Relaxed structures: SnPt2Se6

In a sheet of SnPt2Se6, one Sn atom in 4 was replaced by In or Pb. All runs used one cell of 36 atoms, in which the atoms and the in-plane lattice relaxed.

A sheet of SnPt2Se6, relaxed in r2SCAN (VASP):
36
Lattice="12.9559 0 0 -6.4779 11.2201 0 0 0 15.8188" pbc="T T F"
Se 2.31 0 6.506
Se 8.788 0 6.506
Se -1.155 2 6.506
Se 5.323 2 6.506
Se 2.084 3.61 6.506
Se 8.562 3.61 6.506
Se -0.929 5.61 6.506
Se 5.549 5.61 6.506
Se -4.394 7.61 6.506
Se 2.084 7.61 6.506
Se -1.155 9.22 6.506
Se 5.323 9.22 6.506
Sn 0 0 7.909
Sn 6.478 0 7.909
Pt 3.239 1.87 7.909
Pt 9.717 1.87 7.909
Pt 0 3.74 7.909
Pt 6.478 3.74 7.909
Sn -3.239 5.61 7.909
Sn 3.239 5.61 7.909
Pt 0 7.48 7.909
Pt 6.478 7.48 7.909
Pt -3.239 9.35 7.909
Pt 3.239 9.35 7.909
Se 4.168 0 9.313
Se 10.646 0 9.313
Se 1.155 2 9.313
Se 7.633 2 9.313
Se -2.084 3.61 9.313
Se 4.394 3.61 9.313
Se 0.929 5.61 9.313
Se 7.407 5.61 9.313
Se -2.084 7.61 9.313
Se 4.394 7.61 9.313
Se -5.323 9.22 9.313
Se 1.155 9.22 9.313

A sheet of SnPt2Se6, relaxed in PBEsol (VASP):
36
Lattice="12.9095 0 0 -6.4547 11.18 0 0 0 15.8188" pbc="T T F"
Se 2.314 0 6.515
Se 8.768 0 6.515
Se -1.157 2.004 6.515
Se 5.298 2.004 6.515
Se 2.071 3.586 6.515
Se 8.525 3.586 6.515
Se -0.914 5.59 6.515
Se 5.541 5.59 6.515
Se -4.384 7.594 6.515
Se 2.071 7.594 6.515
Se -1.157 9.176 6.515
Se 5.298 9.176 6.515
Sn 0 0 7.909
Sn 6.455 0 7.909
Pt 3.227 1.863 7.909
Pt 9.682 1.863 7.909
Pt 0 3.727 7.909
Pt 6.455 3.727 7.909
Sn -3.227 5.59 7.909
Sn 3.227 5.59 7.909
Pt 0 7.453 7.909
Pt 6.455 7.453 7.909
Pt -3.227 9.317 7.909
Pt 3.227 9.317 7.909
Se 4.141 0 9.304
Se 10.596 0 9.304
Se 1.157 2.004 9.304
Se 7.612 2.004 9.304
Se -2.071 3.586 9.304
Se 4.384 3.586 9.304
Se 0.914 5.59 9.304
Se 7.369 5.59 9.304
Se -2.071 7.594 9.304
Se 4.384 7.594 9.304
Se -5.298 9.176 9.304
Se 1.157 9.176 9.304

A sheet of SnPt2Se6, relaxed in HSE06 (VASP):
36
Lattice="12.8928 0 0 -6.4464 11.1654 0 0 0 15.8188" pbc="T T F"
Se 2.298 0 6.518
Se 8.745 0 6.518
Se -1.149 1.99 6.518
Se 5.297 1.99 6.518
Se 2.074 3.592 6.518
Se 8.52 3.592 6.518
Se -0.925 5.583 6.518
Se 5.521 5.583 6.518
Se -4.372 7.573 6.518
Se 2.074 7.573 6.518
Se -1.149 9.175 6.518
Se 5.297 9.175 6.518
Sn 0 0 7.909
Sn 6.446 0 7.909
Pt 3.223 1.861 7.909
Pt 9.67 1.861 7.909
Pt 0 3.722 7.909
Pt 6.446 3.722 7.909
Sn -3.223 5.583 7.909
Sn 3.223 5.583 7.909
Pt 0 7.444 7.909
Pt 6.446 7.444 7.909
Pt -3.223 9.305 7.909
Pt 3.223 9.305 7.909
Se 4.148 0 9.301
Se 10.595 0 9.301
Se 1.149 1.99 9.301
Se 7.595 1.99 9.301
Se -2.074 3.592 9.301
Se 4.372 3.592 9.301
Se 0.925 5.583 9.301
Se 7.371 5.583 9.301
Se -2.074 7.573 9.301
Se 4.372 7.573 9.301
Se -5.297 9.175 9.301
Se 1.149 9.175 9.301

In substituting for Sn in a sheet of SnPt2Se6, 1 in 4, spin-polarized, relaxed in r2SCAN (VASP):
36
Lattice="12.9785 0 0 -6.4892 11.2397 0 0 0 15.8188" pbc="T T F"
Se 2.348 0 6.517
Se 8.806 0 6.506
Se -1.174 2.034 6.517
Se 5.341 2.001 6.507
Se 2.086 3.613 6.506
Se 8.575 3.625 6.507
Se -0.938 5.626 6.507
Se 5.552 5.613 6.507
Se -4.403 7.626 6.506
Se 2.086 7.614 6.507
Se -1.148 9.239 6.507
Se 5.315 9.206 6.517
In 0 0 7.909
Sn 6.489 0 7.909
Pt 3.255 1.879 7.909
Pt 9.723 1.879 7.909
Pt 6.489 3.747 7.909
Pt 0 3.759 7.909
Sn -3.245 5.62 7.909
Sn 3.245 5.62 7.909
Pt 0 7.493 7.909
Pt 6.489 7.481 7.909
Pt -3.234 9.36 7.909
Pt 3.234 9.36 7.909
Se 4.172 0 9.313
Se 10.63 0 9.301
Se 1.174 2.034 9.301
Se 7.637 2.001 9.311
Se -2.086 3.613 9.313
Se 4.404 3.625 9.311
Se 0.938 5.626 9.311
Se 7.427 5.613 9.311
Se -2.086 7.614 9.311
Se 4.403 7.626 9.313
Se -5.315 9.206 9.301
Se 1.148 9.239 9.311

In substituting for Sn in a sheet of SnPt2Se6, 1 in 4, spin-polarized, relaxed in PBEsol (VASP):
36
Lattice="12.9325 0 0 -6.4663 11.1999 0 0 0 15.8188" pbc="T T F"
Se 2.348 0 6.529
Se 8.787 0 6.516
Se -1.174 2.033 6.529
Se 5.316 2.004 6.517
Se 2.073 3.59 6.516
Se 8.539 3.602 6.517
Se -0.923 5.606 6.517
Se 5.543 5.594 6.517
Se -4.394 7.61 6.516
Se 2.073 7.598 6.517
Se -1.15 9.196 6.517
Se 5.292 9.167 6.529
In 0 0 7.909
Sn 6.466 0 7.909
Pt 3.244 1.873 7.909
Pt 9.688 1.873 7.909
Pt 0 3.746 7.909
Pt 6.466 3.733 7.909
Sn -3.233 5.6 7.909
Sn 3.233 5.6 7.909
Pt 0 7.467 7.909
Pt 6.466 7.454 7.909
Pt -3.222 9.327 7.909
Pt 3.222 9.327 7.909
Se 4.145 0 9.303
Se 10.585 0 9.29
Se 1.174 2.033 9.29
Se 7.616 2.004 9.302
Se -2.073 3.59 9.303
Se 4.393 3.602 9.302
Se 0.923 5.606 9.302
Se 7.389 5.594 9.302
Se -2.073 7.598 9.302
Se 4.394 7.61 9.303
Se -5.292 9.167 9.29
Se 1.15 9.196 9.302

Pb substituting for Sn in a sheet of SnPt2Se6, 1 in 4, relaxed in r2SCAN (VASP):
36
Lattice="13.0006 0 0 -6.5003 11.2589 0 0 0 15.8188" pbc="T T F"
Se 2.406 0 6.49
Se 8.816 0 6.509
Se 5.351 2.009 6.507
Se -1.203 2.084 6.49
Se 2.092 3.624 6.509
Se 8.585 3.629 6.507
Se -0.935 5.639 6.507
Se 5.565 5.62 6.507
Se -4.408 7.635 6.509
Se 2.085 7.63 6.507
Se -1.15 9.25 6.507
Se 5.297 9.175 6.49
Pb 0 0 7.909
Sn 6.5 0 7.909
Pt 3.264 1.884 7.909
Pt 9.737 1.884 7.909
Pt 0 3.769 7.909
Pt 6.5 3.753 7.909
Sn -3.25 5.629 7.909
Sn 3.25 5.629 7.909
Pt 0 7.506 7.909
Pt 6.5 7.49 7.909
Pt -3.236 9.374 7.909
Pt 3.236 9.374 7.909
Se 4.184 0 9.31
Se 10.594 0 9.329
Se 7.65 2.009 9.312
Se 1.203 2.084 9.329
Se -2.092 3.624 9.31
Se 4.415 3.629 9.312
Se 0.935 5.639 9.312
Se 7.436 5.62 9.312
Se -2.085 7.63 9.312
Se 4.408 7.635 9.31
Se -5.297 9.175 9.329
Se 1.15 9.25 9.312

Pb substituting for Sn in a sheet of SnPt2Se6, 1 in 4, relaxed in PBEsol (VASP):
36
Lattice="12.9526 0 0 -6.4763 11.2173 0 0 0 15.8188" pbc="T T F"
Se 2.407 0 6.5
Se 8.796 0 6.519
Se 5.325 2.012 6.516
Se -1.203 2.084 6.5
Se 2.079 3.6 6.519
Se 8.548 3.605 6.516
Se -0.92 5.617 6.516
Se 5.556 5.6 6.516
Se -4.398 7.617 6.519
Se 2.072 7.612 6.516
Se 5.273 9.133 6.5
Se -1.152 9.205 6.516
Pb 0 0 7.909
Sn 6.476 0 7.909
Pt 3.252 1.878 7.909
Pt 9.701 1.878 7.909
Pt 6.476 3.739 7.909
Pt 0 3.755 7.909
Sn -3.238 5.609 7.909
Sn 3.238 5.609 7.909
Pt 0 7.478 7.909
Pt 6.476 7.462 7.909
Pt -3.224 9.34 7.909
Pt 3.224 9.34 7.909
Se 4.157 0 9.3
Se 10.546 0 9.319
Se 7.628 2.012 9.303
Se 1.203 2.084 9.319
Se -2.079 3.6 9.3
Se 4.405 3.605 9.303
Se 0.92 5.617 9.303
Se 7.396 5.6 9.303
Se -2.072 7.612 9.303
Se 4.398 7.617 9.3
Se -5.273 9.133 9.319
Se 1.152 9.205 9.303

Pb substituting for Sn in a sheet of SnPt2Se6, 1 in 4, relaxed in HSE06 (VASP):
36
Lattice="12.9344 0 0 -6.4672 11.2016 0 0 0 15.8188" pbc="T T F"
Se 2.389 0 6.504
Se 8.771 0 6.522
Se 5.323 1.998 6.519
Se -1.194 2.069 6.504
Se 2.082 3.606 6.522
Se 8.542 3.611 6.519
Se -0.931 5.609 6.519
Se 5.536 5.592 6.519
Se -4.385 7.596 6.522
Se 2.075 7.59 6.519
Se 5.273 9.133 6.504
Se -1.144 9.204 6.519
Pb 0 0 7.909
Sn 6.467 0 7.909
Pt 3.248 1.875 7.909
Pt 9.687 1.875 7.909
Pt 6.467 3.734 7.909
Pt 0 3.75 7.909
Sn -3.234 5.601 7.909
Sn 3.234 5.601 7.909
Pt 0 7.468 7.909
Pt 6.467 7.451 7.909
Pt -3.219 9.326 7.909
Pt 3.219 9.326 7.909
Se 4.163 0 9.297
Se 10.546 0 9.315
Se 7.611 1.998 9.299
Se 1.194 2.069 9.315
Se -2.082 3.606 9.297
Se 4.392 3.611 9.299
Se 0.931 5.609 9.299
Se 7.399 5.592 9.299
Se -2.075 7.59 9.299
Se 4.385 7.596 9.297
Se -5.273 9.133 9.315
Se 1.144 9.204 9.299
